Computed properties of MgYAlSn2 (P3m1)

This crystal was built from MgYAlGe2 (P3m1) by replacing Ge by Sn.

r2SCAN: meta-GGA DFT, gave the structure
HSE06: hybrid DFT, relaxed for itself
PBEsol: plane-wave DFT, relaxed for itself
PET-OMat-S: machine-learned potential, relaxed for itself

Computing times, on virtual CPUs of a shared AMD EPYC server
Method | k-points | One run
r2SCAN | 10×10×5 | 44 s on 1 CPU
PBEsol | 10×10×5 | 30 s on 1 CPU
r2SCAN+SOC | 10×10×5 | 80 s on 1 CPU
HSE06 | 8×8×4 | 50 s on 4 CPUs
HSE03 | 8×8×4 | 48 s on 4 CPUs
PET-OMat-S | n/a | under 1 s on 1 CPU
One run is the wall time to compute the 5-atom cell from scratch, at fixed geometry with those k-points, plus any analysis of its bands, orbitals and charges, which differs between methods.

HSE06 tends to make a metal's bands too wide and its moments too large, so a GGA is often nearer to measurement. The density of states is a broadened average over interpolated bands, and can be 20% or more from the value at the Fermi level itself.

data_MgYAlSn2
_symmetry_space_group_name_H-M 'P3m1'
_symmetry_Int_Tables_number 156
_cell_length_a 4.549
_cell_length_b 4.549
_cell_length_c 7.306
_cell_angle_alpha 90
_cell_angle_beta 90
_cell_angle_gamma 120
loop_
_atom_site_label
_atom_site_fract_x
_atom_site_fract_y
_atom_site_fract_z
Mg1 0.3333 0.6667 0.3584
Al1 0.6667 0.3333 0.6204
Sn1 0.3333 0.6667 0.7549
Sn2 0.6667 0.3333 0.2352
Y1 0 0 0.0018

Property | r2SCAN | HSE06 | PBEsol | PET-OMat-S
Formation energy (eV/atom) | −0.404 | −0.395 | −0.354 | −0.321
Volume per atom (Å³) | 26.19 | 26.10 | 25.51 | 26.53
Bulk modulus (GPa) | n/a | 57 | 57 | 50
Density of states at E_F (states/eV per atom) | 0.16 | 0.14 | 0.20 | n/a
Shear modulus (GPa) | n/a | 32 | 29 | 26
Debye temperature from elasticity (K) | n/a | 288 | 274 | 259
Highest phonon at Γ (cm⁻¹) | 258 | 258 | 255 | 242

It has no band gap in r2SCAN, and the states at the Fermi level are mainly Y d and Sn p. It has none in HSE06 or HSE03 either.

At 0 K, r2SCAN finds no imaginary vibration at the zone centre.